Computed properties of Nb3MoS8 (R3m)

This crystal was modelled from WS2 (R3m) by replacing 25% of the W by Mo in an ordered pattern, then replacing W by Nb.

We optimised the atoms and lattice with plane-wave PBE+D3(BJ) in GPAW, keeping the symmetry.

Computing times, on virtual CPUs of a shared server
Method | k-points | One run
PBE+D3(BJ) (GPAW) | 6×6×6 | 2.9 min on 8 CPUs
r2SCAN+rVV10 (VASP) | 6×6×6 | not given
One run is the wall time to compute the 12-atom cell from scratch, at fixed geometry with those k-points, plus any analysis of its bands, orbitals and charges, which differs between methods.

The density of states is a broadened average over interpolated bands, and can be 20% or more from the value at the Fermi level itself. The orbitals' densities at the program's own Fermi level add up to more than the PBE+D3(BJ) density of states. Two such values in three are over 10% too low, and some by half. The formation energy's elemental references include the S8 molecule.

The crystal is trigonal (R3m). Its primitive cell in POSCAR format:
Nb3MoS8
1.0
-3.2681 5.6606 0
-3.2681 -5.6606 0
0 3.7737 5.8497
S Mo Nb
8 1 3
Direct
0.9241 0.0759 0.7334
0.9241 0.5815 0.7334
0.4185 0.0759 0.7334
0.4248 0.5752 0.7255
0.2434 0.7566 0.2697
0.2419 0.252 0.262
0.748 0.7581 0.262
0.748 0.252 0.262
0.0007 0.9993 0.9978
0.0052 0.502 0.9988
0.498 0.9948 0.9988
0.498 0.502 0.9988

Method | Formation energy (eV/atom) | Volume per atom (Å³) | Density of states within 0.4 eV of E_F (states/eV per atom)
PBE+D3(BJ) | −1.140 | 18.04 | 0.57

It has no band gap in PBE+D3(BJ), and the states at the Fermi level are mainly Nb d, S p and Mo d. The tight-binding model GFN1-xTB disagrees on the volume per atom, giving 16.17 Å³. Local-orbital optB88-vdW in the program SIESTA disagrees on the volume per atom, giving 19.38 Å³.